Crystal record: Cr6BPb5C (Amm2)

The starting structure is that of Rh6B2Sn5 (P-62m), with Rh replaced by Cr, the B on one of its sites replaced by C, and Sn replaced by Pb.

Method
VASP relaxed the atoms and the lattice in PBE, with PBE PAW potentials (B, C, Cr_pv, Pb_d), a 520 eV cutoff, Gaussian smearing of 0.1 eV and 5×4×2 k-points along the computed cell's own vectors. The spins are collinear and spin–orbit coupling is left out, so no moment has an orbital part. An atom's moment is the part within a sphere round it, so the atoms' moments needn't add up to the cell's. In a test, such moments on V to Ni lay typically 0.2 to 0.4 μB from measured ordered moments. In a test, a search of spin orders like the one below ended with antiparallel spins for three in four known antiferromagnets, and with parallel ones for seven in eight ferromagnets.

Computing times, on virtual CPUs of a shared server
Method | k-points | Work | Runs | Total CPU time
PBE (VASP) | 5×4×2 | 1 cell of 26 atoms, relaxed | 19 | 23 h
A total includes any relaxation, mostly from another method's geometry, and further runs for band edges, spin states, other properties or references, whose cells and meshes can differ.

A machine-learned potential finds that the relaxed structure, once disturbed, distorts and gains about 5 meV per atom or more. The PBE formation energy is against the pure elements, each relaxed by the same method, and has no fitted corrections. In a test on known compounds, such values lay typically 0.05 eV per atom from measured enthalpies, and over 0.18 in one case of ten.

Structure
The crystal is orthorhombic (Amm2). Its 26-atom cell in extended XYZ format, in Å:
26
Lattice="0 0 5.5411 6.9382 0 0 0 12.0405 0" pbc="T T T"
B 6.847 0 0
B 3.378 6.02 0
C 6.852 0 2.771
C 3.383 6.02 2.771
Cr 1.526 0 4.049
Cr 2.724 4.677 1.462
Cr 6.193 1.343 1.462
Cr 1.526 0 1.492
Cr 2.724 4.677 4.079
Cr 6.193 1.343 4.079
Cr 4.995 6.02 4.049
Cr 6.193 10.698 1.462
Cr 2.724 7.363 1.462
Cr 4.995 6.02 1.492
Cr 6.193 10.698 4.079
Cr 2.724 7.363 4.079
Pb 1.479 2.534 0
Pb 4.047 0 0
Pb 4.948 3.486 0
Pb 3.489 2.009 2.771
Pb 0.02 4.012 2.771
Pb 4.948 8.554 0
Pb 0.578 6.02 0
Pb 1.479 9.507 0
Pb 0.02 8.029 2.771
Pb 3.489 10.032 2.771

Spin moments in μB, in the same order of atoms:
PBE: 0.00 0.00 0.00 0.00 2.45 −1.79 1.79 −2.45 1.79 −1.79 −2.45 1.79 −1.79 2.45 −1.79 1.79 0.00 0.00 0.00 0.00 0.00 0.00 0.00 0.00 0.00 0.00

Results
Property | Method and value
Net spin moment of the 26-atom cell | PBE gives 0.00 μB
Formation energy | PBE gives 0.407 eV/atom
Volume | PBE gives 17.80 Å³ per atom

In PBE the state given has antiparallel spins that cancel, and no gap or one of under 0.1 eV. Its spins started with sizes of 3 μB on Cr. The cell was doubled to hold this order. The crystal was first relaxed from a start with parallel spins, and two other patterns of signs were then tried at that geometry. The lower lay 78 meV per atom of Cr below the first state, so it was relaxed in its turn and is the one given. The first had parallel spins, with a net moment of 16.17 μB for this cell. An order that wasn't tried may lie lower. The relaxation kept the symmetry of the atoms and their starting spins. Any distortions of under 0.02 Å were then averaged out. The crystal started in the space group P-62m and ended in Amm2. That change may belong to this one state at 0 K, and need not be seen in a sample.

As the formation energy is positive, the crystal is unstable against its elements in this method.